Computed properties of Mg4HfGeSi2N8 (C2)

This crystal was built from Mg2SnSiN4 (I-4; itself made from MgSiN2 by substitution) by replacing Sn by Ge, then replacing 50% of the Ge by Hf in an ordered pattern.

How was it computed?
We optimised the atoms and lattice with plane-wave PBE in VASP, keeping the symmetry. We then ran the hybrid HSE06@PBE (GPAW) on the result. For comparison we relaxed it with the machine-learned potential PET-MAD-S 1.6.

Computing times, on virtual CPUs of a shared server
Method | k-points | One run
PBE (VASP) | 5×5×4 | not given
mBJ (VASP) | 5×5×4 | not given
HSE06@PBE (GPAW) | 3×3×2 | 3.4 min on 4 CPUs
PET-MAD-S 1.6 | n/a | under 1 s on 1 CPU
One run is the wall time to compute the 16-atom cell from scratch, at fixed geometry with those k-points, plus any analysis of its bands, orbitals and charges, which differs between methods.

Where are the atoms?
data_Mg4HfGeSi2N8
_symmetry_space_group_name_H-M 'C2'
_symmetry_Int_Tables_number 5
_cell_length_a 6.648
_cell_length_b 8.663
_cell_length_c 6.655
_cell_angle_alpha 90
_cell_angle_beta 90.02
_cell_angle_gamma 90
loop_
_atom_site_label
_atom_site_fract_x
_atom_site_fract_y
_atom_site_fract_z
N1 0.2542 0.1408 0.5329
N2 0.2695 0.6251 0.0307
N3 0.0299 0.3678 0.7484
N4 0.0333 0.8662 0.2285
Mg1 0.2472 0.2501 0.2426
Mg2 0 0.998 0.5
Mg3 0 0.5028 0
Si1 0.2565 0.7499 0.243
Hf1 0 0.5025 0.5
Ge1 0 0.9971 0

What does the calculation predict?
Method | Band gap (eV) | Formation energy (eV/atom) | Volume per atom (Å³) | Bulk modulus (GPa)
PBE | 2.92 | −1.010 | 11.98 | n/a
HSE06@PBE | 4.22 | n/a | n/a | n/a
PET-MAD-S 1.6 | n/a | −1.205 | 11.71 | 156

In PBE the gap is indirect; the valence edge is mainly N p.

What is known of its stability?
At 0 K, PET-MAD-S 1.6 finds no imaginary vibration in a supercell of 64 atoms. Its PBE energy of mixing from Mg2GeSiN4 and Mg2HfSiN4 in the I-4 structure is +11 meV/atom.